Computed properties of Pb4Al2TaNbO12 (I4/mmm)

This crystal was built from Sn2AlTaO6 (P4/mmm; itself made from PbTiO3 by substitution) by replacing Sn by Pb, then replacing 50% of the Ta by Nb in an ordered pattern.

Method
Quantum ESPRESSO relaxed the cell in PBEsol, with GBRV 1.5 ultrasoft PBEsol pseudopotentials, cutoffs of 50 Ry for the orbitals and 400 Ry for the density, and Gaussian smearing of 0.02 eV. That geometry also served for the hybrid HSE06@PBE (GPAW). A copy was also relaxed with the machine-learned potential SevenNet-l3i5.

Computing times, on virtual CPUs of a shared server
Method | k-points | One run
PBEsol (Quantum ESPRESSO) | 4×4×4 | not given
MS2 (GPAW) | 4×4×4 | 39 min on 8 CPUs
HSE06@PBE (GPAW) | 2×2×2 | 5.6 min on 8 CPUs
SevenNet-l3i5 | n/a | 3.1 s on 1 CPU
One run is the wall time to compute the 20-atom cell from scratch, at fixed geometry with those k-points, plus any analysis of its bands, orbitals and charges, which differs between methods.

Spin-orbit coupling is left out of the properties listed below, though the crystal holds Pb.

Structure
Tetragonal, I4/mmm (No. 139), with a = 5.577 Å, c = 15.613 Å
O 8h (0.250, 0.250, 0), 4e (0, 0, 0.3730), 4e (0, 0, 0.1268), 8f (1/4, 1/4, 1/4)
Al 4e (0, 0, 0.2501)
Pb 8g (0, 1/2, 0.1417)
Nb 2a (0, 0, 0)
Ta 2b (0, 0, 1/2)

Stability
At 0 K, SevenNet-l3i5 finds it unstable, with imaginary vibration at the zone centre (down to 65i cm⁻¹).

Properties
Band gap (eV): PBEsol gives 1.12, HSE06@PBE gives 2.64
Formation energy (eV/atom): PBEsol gives −2.251, SevenNet-l3i5 gives −2.138
Volume per atom (Å³): PBEsol gives 12.14, SevenNet-l3i5 gives 12.64
Bulk modulus (GPa): SevenNet-l3i5 gives 168
Harmonic-mean hole mass (m_e): PBEsol gives 0.45

In PBEsol the gap is direct in this ordered cell; the valence edge is mainly O p and Pb s; the conduction edge is mainly Nb d and Ta d.